Relaxed structures: Co2PdSi2

In Co2PdSi2, every Co atom was replaced by Ru, Ir or Pt. Each began in the structure of Co2PdSi2, and the atoms and the lattice relaxed within its symmetry.

Ru2PdSi2 (P4/mbm), relaxed in PBEsol (VASP):
{"group": "P4/mbm", "cell": {"a": 6.828, "c": 2.826}, "sites": [["Pd", "2b", 0, 0, 0.5], ["Ru", "4g", 0.15, 0.65, 0], ["Si", "4h", 0.1465, 0.3535, 0.5]]}

Ir2PdSi2 (P4/mbm), relaxed in PBEsol (VASP):
{"group": "P4/mbm", "cell": {"a": 7.002, "c": 2.774}, "sites": [["Ir", "4g", 0.1439, 0.6439, 0], ["Pd", "2b", 0, 0, 0.5], ["Si", "4h", 0.1528, 0.3472, 0.5]]}

Pt2PdSi2 (P4/mbm), relaxed in PBEsol (VASP):
{"group": "P4/mbm", "cell": {"a": 6.85, "c": 3.029}, "sites": [["Pd", "2b", 0, 0, 0.5], ["Pt", "4g", 0.1428, 0.6428, 0], ["Si", "4h", 0.1526, 0.3474, 0.5]]}

Ir2PdSi2 (P4/mbm), held on the lattice of Co2PdSi2, relaxed in r2SCAN (VASP):
{"group": "P4/mbm", "cell": {"a": 6.628, "c": 2.626}, "sites": [["Ir", "4g", 0.1467, 0.6467, 0], ["Pd", "2b", 0, 0, 0.5], ["Si", "4h", 0.1507, 0.3493, 0.5]]}

Ir2PdSi2 (P4/mbm), held on the lattice of Co2PdSi2, relaxed in PBEsol (VASP):
{"group": "P4/mbm", "cell": {"a": 6.607, "c": 2.627}, "sites": [["Ir", "4g", 0.1467, 0.6467, 0], ["Pd", "2b", 0, 0, 0.5], ["Si", "4h", 0.1509, 0.3491, 0.5]]}
